Relaxed structures: Be4CdTe5

In Be4CdTe5, every Te atom was replaced by S or Se. Each began in the structure of Be4CdTe5, and the atoms and the lattice relaxed within its symmetry.

Be4CdTe5 (P3m1), relaxed in HSE06 (VASP):
{"group": "P3m1", "cell": {"a": 4.074, "c": 34.245}, "sites": [["Be", "1a", 0, 0, 0.0039], ["Be", "1a", 0, 0, 0.1934], ["Be", "1a", 0, 0, 0.3831], ["Be", "1a", 0, 0, 0.5992], ["Be", "1a", 0, 0, 0.8148], ["Be", "1b", "1/3", "2/3", 0.0987], ["Be", "1b", "1/3", "2/3", 0.2882], ["Be", "1b", "1/3", "2/3", 0.9091], ["Cd", "1b", "1/3", "2/3", 0.4875], ["Cd", "1b", "1/3", "2/3", 0.7032], ["Te", "1a", 0, 0, 0.1221], ["Te", "1a", 0, 0, 0.3116], ["Te", "1a", 0, 0, 0.5284], ["Te", "1a", 0, 0, 0.744], ["Te", "1a", 0, 0, 0.9325], ["Te", "1b", "1/3", "2/3", 0.0273], ["Te", "1b", "1/3", "2/3", 0.2168], ["Te", "1b", "1/3", "2/3", 0.4061], ["Te", "1b", "1/3", "2/3", 0.6217], ["Te", "1b", "1/3", "2/3", 0.8377]]}

Be4CdS5 (P3m1), relaxed in PBEsol (VASP):
{"group": "P3m1", "cell": {"a": 3.52, "c": 29.808}, "sites": [["Be", "1a", 0, 0, 0.0051], ["Be", "1a", 0, 0, 0.1918], ["Be", "1a", 0, 0, 0.3786], ["Be", "1a", 0, 0, 0.5991], ["Be", "1a", 0, 0, 0.819], ["Be", "1b", "1/3", "2/3", 0.0985], ["Be", "1b", "1/3", "2/3", 0.2852], ["Be", "1b", "1/3", "2/3", 0.9118], ["Cd", "1b", "1/3", "2/3", 0.4843], ["Cd", "1b", "1/3", "2/3", 0.7043], ["S", "1a", 0, 0, 0.1216], ["S", "1a", 0, 0, 0.3083], ["S", "1a", 0, 0, 0.5296], ["S", "1a", 0, 0, 0.7496], ["S", "1a", 0, 0, 0.9349], ["S", "1b", "1/3", "2/3", 0.0283], ["S", "1b", "1/3", "2/3", 0.215], ["S", "1b", "1/3", "2/3", 0.4013], ["S", "1b", "1/3", "2/3", 0.6212], ["S", "1b", "1/3", "2/3", 0.8416]]}

Be4CdS5 (P3m1), relaxed in r2SCAN (VASP):
{"group": "P3m1", "cell": {"a": 3.548, "c": 30.019}, "sites": [["Be", "1a", 0, 0, 0.005], ["Be", "1a", 0, 0, 0.1917], ["Be", "1a", 0, 0, 0.3785], ["Be", "1a", 0, 0, 0.599], ["Be", "1a", 0, 0, 0.8188], ["Be", "1b", "1/3", "2/3", 0.0983], ["Be", "1b", "1/3", "2/3", 0.285], ["Be", "1b", "1/3", "2/3", 0.9116], ["Cd", "1b", "1/3", "2/3", 0.4846], ["Cd", "1b", "1/3", "2/3", 0.7045], ["S", "1a", 0, 0, 0.1217], ["S", "1a", 0, 0, 0.3084], ["S", "1a", 0, 0, 0.5296], ["S", "1a", 0, 0, 0.7496], ["S", "1a", 0, 0, 0.935], ["S", "1b", "1/3", "2/3", 0.0284], ["S", "1b", "1/3", "2/3", 0.2151], ["S", "1b", "1/3", "2/3", 0.4014], ["S", "1b", "1/3", "2/3", 0.6213], ["S", "1b", "1/3", "2/3", 0.8416]]}

Be4CdSe5 (P3m1), relaxed in PBEsol (VASP):
{"group": "P3m1", "cell": {"a": 3.724, "c": 31.446}, "sites": [["Be", "1a", 0, 0, 0.0046], ["Be", "1a", 0, 0, 0.1925], ["Be", "1a", 0, 0, 0.3805], ["Be", "1a", 0, 0, 0.5993], ["Be", "1a", 0, 0, 0.8173], ["Be", "1b", "1/3", "2/3", 0.0986], ["Be", "1b", "1/3", "2/3", 0.2865], ["Be", "1b", "1/3", "2/3", 0.9107], ["Cd", "1b", "1/3", "2/3", 0.4855], ["Cd", "1b", "1/3", "2/3", 0.7037], ["Se", "1a", 0, 0, 0.1218], ["Se", "1a", 0, 0, 0.3097], ["Se", "1a", 0, 0, 0.5291], ["Se", "1a", 0, 0, 0.7473], ["Se", "1a", 0, 0, 0.9339], ["Se", "1b", "1/3", "2/3", 0.0279], ["Se", "1b", "1/3", "2/3", 0.2157], ["Se", "1b", "1/3", "2/3", 0.4032], ["Se", "1b", "1/3", "2/3", 0.6213], ["Se", "1b", "1/3", "2/3", 0.84]]}

Be4CdSe5 (P3m1), relaxed in r2SCAN (VASP):
{"group": "P3m1", "cell": {"a": 3.751, "c": 31.661}, "sites": [["Be", "1a", 0, 0, 0.0045], ["Be", "1a", 0, 0, 0.1924], ["Be", "1a", 0, 0, 0.3804], ["Be", "1a", 0, 0, 0.5991], ["Be", "1a", 0, 0, 0.8171], ["Be", "1b", "1/3", "2/3", 0.0984], ["Be", "1b", "1/3", "2/3", 0.2863], ["Be", "1b", "1/3", "2/3", 0.9105], ["Cd", "1b", "1/3", "2/3", 0.4858], ["Cd", "1b", "1/3", "2/3", 0.704], ["Se", "1a", 0, 0, 0.1219], ["Se", "1a", 0, 0, 0.3098], ["Se", "1a", 0, 0, 0.5292], ["Se", "1a", 0, 0, 0.7473], ["Se", "1a", 0, 0, 0.934], ["Se", "1b", "1/3", "2/3", 0.0279], ["Se", "1b", "1/3", "2/3", 0.2158], ["Se", "1b", "1/3", "2/3", 0.4034], ["Se", "1b", "1/3", "2/3", 0.6215], ["Se", "1b", "1/3", "2/3", 0.84]]}
